Relaxed structures: Sc2Rh4ZnGa

In Sc2Rh4ZnGa, a fraction x of the Ga atoms was replaced by Cd. Every composition used one cell of 16 atoms with 2 of these sites, and the atoms and the lattice relaxed.

Sc2Rh4ZnGa (P4/mmm), relaxed in PBEsol (VASP):
{"group": "P4/mmm", "cell": {"a": 4.344, "c": 6.172}, "sites": [["Ga", "1c", 0.5, 0.5, 0], ["Rh", "4i", 0, 0.5, 0.2477], ["Sc", "1a", 0, 0, 0], ["Sc", "1d", 0.5, 0.5, 0.5], ["Zn", "1b", 0, 0, 0.5]]}

Sc2Rh4ZnGa (P4/mmm), relaxed in BEEF-vdW (VASP):
{"group": "P4/mmm", "cell": {"a": 4.422, "c": 6.279}, "sites": [["Ga", "1c", 0.5, 0.5, 0], ["Rh", "4i", 0, 0.5, 0.2473], ["Sc", "1a", 0, 0, 0], ["Sc", "1d", 0.5, 0.5, 0.5], ["Zn", "1b", 0, 0, 0.5]]}

Sc4Rh8Zn2CdGa (I4/mmm), relaxed in PBEsol (VASP):
{"group": "I4/mmm", "cell": {"a": 6.211, "c": 12.374}, "sites": [["Cd", "2a", 0, 0, 0], ["Ga", "2b", 0, 0, 0.5], ["Rh", "16m", 0.241, 0.241, 0.373], ["Sc", "4c", 0, 0.5, 0], ["Sc", "4e", 0, 0, 0.2444], ["Zn", "4d", 0, 0.5, 0.25]]}

Sc4Rh8Zn2CdGa (I4/mmm), relaxed in BEEF-vdW (VASP):
{"group": "I4/mmm", "cell": {"a": 6.327, "c": 12.604}, "sites": [["Cd", "2a", 0, 0, 0], ["Ga", "2b", 0, 0, 0.5], ["Rh", "16m", 0.2411, 0.2411, 0.3732], ["Sc", "4c", 0, 0.5, 0], ["Sc", "4e", 0, 0, 0.2452], ["Zn", "4d", 0, 0.5, 0.25]]}

Sc2Rh4ZnCd (P4/mmm), relaxed in r2SCAN (VASP):
{"group": "P4/mmm", "cell": {"a": 4.456, "c": 6.295}, "sites": [["Cd", "1c", 0.5, 0.5, 0], ["Rh", "4i", 0, 0.5, 0.2621], ["Sc", "1a", 0, 0, 0], ["Sc", "1d", 0.5, 0.5, 0.5], ["Zn", "1b", 0, 0, 0.5]]}

Sc2Rh4ZnCd (P4/mmm), relaxed in PBEsol (VASP):
{"group": "P4/mmm", "cell": {"a": 4.422, "c": 6.253}, "sites": [["Cd", "1c", 0.5, 0.5, 0], ["Rh", "4i", 0, 0.5, 0.2622], ["Sc", "1a", 0, 0, 0], ["Sc", "1d", 0.5, 0.5, 0.5], ["Zn", "1b", 0, 0, 0.5]]}

Sc2Rh4ZnCd (P4/mmm), relaxed in BEEF-vdW (VASP):
{"group": "P4/mmm", "cell": {"a": 4.508, "c": 6.377}, "sites": [["Cd", "1c", 0.5, 0.5, 0], ["Rh", "4i", 0, 0.5, 0.2619], ["Sc", "1a", 0, 0, 0], ["Sc", "1d", 0.5, 0.5, 0.5], ["Zn", "1b", 0, 0, 0.5]]}
